Relaxed structures: ZrAuCu

In ZrAuCu, every Cu atom was replaced by Li, Zn or Rh. Each began in the structure of ZrAuCu, and the atoms and the lattice relaxed within its symmetry.

ZrAuCu (I4mm), relaxed in LDA (VASP):
{"group": "I4mm", "cell": {"a": 3.38, "c": 8.563}, "sites": [["Au", "2a", 0, 0, 0.3213], ["Cu", "2a", 0, 0, 0.6699], ["Zr", "2a", 0, 0, 0]]}

ZrAuCu (I4mm), relaxed in MS-B86bl (VASP):
{"group": "I4mm", "cell": {"a": 3.427, "c": 8.656}, "sites": [["Au", "2a", 0, 0, 0.3215], ["Cu", "2a", 0, 0, 0.6701], ["Zr", "2a", 0, 0, 0.9995]]}

ZrAuLi (I4mm), relaxed in LDA (VASP):
{"group": "I4mm", "cell": {"a": 3.386, "c": 8.806}, "sites": [["Au", "2a", 0, 0, 0.318], ["Li", "2a", 0, 0, 0.678], ["Zr", "2a", 0, 0, 0.9952]]}

ZrAuLi (I4mm), relaxed in r2SCAN (our DFT code):
{"group": "I4mm", "cell": {"a": 3.459, "c": 8.908}, "sites": [["Au", "2a", 0, 0, 0.3189], ["Li", "2a", 0, 0, 0.677], ["Zr", "2a", 0, 0, 0.9952]]}

ZrAuLi (I4mm), relaxed in MS-B86bl (VASP):
{"group": "I4mm", "cell": {"a": 3.456, "c": 8.903}, "sites": [["Au", "2a", 0, 0, 0.3195], ["Li", "2a", 0, 0, 0.6775], ["Zr", "2a", 0, 0, 0.9942]]}

ZrAuZn (I4mm), relaxed in LDA (VASP):
{"group": "I4mm", "cell": {"a": 3.139, "c": 10.313}, "sites": [["Au", "2a", 0, 0, 0.316], ["Zn", "2a", 0, 0, 0.6751], ["Zr", "2a", 0, 0, 0]]}

ZrAuZn (I4mm), relaxed in r2SCAN (our DFT code):
{"group": "I4mm", "cell": {"a": 3.195, "c": 10.459}, "sites": [["Au", "2a", 0, 0, 0.3163], ["Zn", "2a", 0, 0, 0.6748], ["Zr", "2a", 0, 0, 0.0001]]}

ZrAuZn (I4mm), relaxed in MS-B86bl (VASP):
{"group": "I4mm", "cell": {"a": 3.198, "c": 10.376}, "sites": [["Au", "2a", 0, 0, 0.3165], ["Zn", "2a", 0, 0, 0.6755], ["Zr", "2a", 0, 0, 0.9991]]}

ZrAuRh (I4mm), relaxed in LDA (VASP):
{"group": "I4mm", "cell": {"a": 3.401, "c": 8.73}, "sites": [["Au", "2a", 0, 0, 0.3309], ["Rh", "2a", 0, 0, 0.6542], ["Zr", "2a", 0, 0, 0.006]]}

ZrAuRh (I4mm), relaxed in MS-B86bl (VASP):
{"group": "I4mm", "cell": {"a": 3.442, "c": 8.827}, "sites": [["Au", "2a", 0, 0, 0.3312], ["Rh", "2a", 0, 0, 0.6547], ["Zr", "2a", 0, 0, 0.0052]]}

ZrAuLi (I4mm), held on the lattice of ZrAuCu, relaxed in PBEsol (our DFT code):
{"group": "I4mm", "cell": {"a": 3.407, "c": 8.618}, "sites": [["Au", "2a", 0, 0, 0.3201], ["Li", "2a", 0, 0, 0.6754], ["Zr", "2a", 0, 0, 0.9956]]}

ZrAuLi (I4mm), held on the lattice of ZrAuCu, relaxed in LDA (VASP):
{"group": "I4mm", "cell": {"a": 3.381, "c": 8.562}, "sites": [["Au", "2a", 0, 0, 0.3196], ["Li", "2a", 0, 0, 0.6759], ["Zr", "2a", 0, 0, 0.9956]]}

ZrAuLi (I4mm), held on the lattice of ZrAuCu, relaxed in r2SCAN (our DFT code):
{"group": "I4mm", "cell": {"a": 3.436, "c": 8.68}, "sites": [["Au", "2a", 0, 0, 0.3198], ["Li", "2a", 0, 0, 0.6755], ["Zr", "2a", 0, 0, 0.9958]]}

ZrAuLi (I4mm), held on the lattice of ZrAuCu, relaxed in MS-B86bl (VASP):
{"group": "I4mm", "cell": {"a": 3.427, "c": 8.656}, "sites": [["Au", "2a", 0, 0, 0.3199], ["Li", "2a", 0, 0, 0.6762], ["Zr", "2a", 0, 0, 0.995]]}
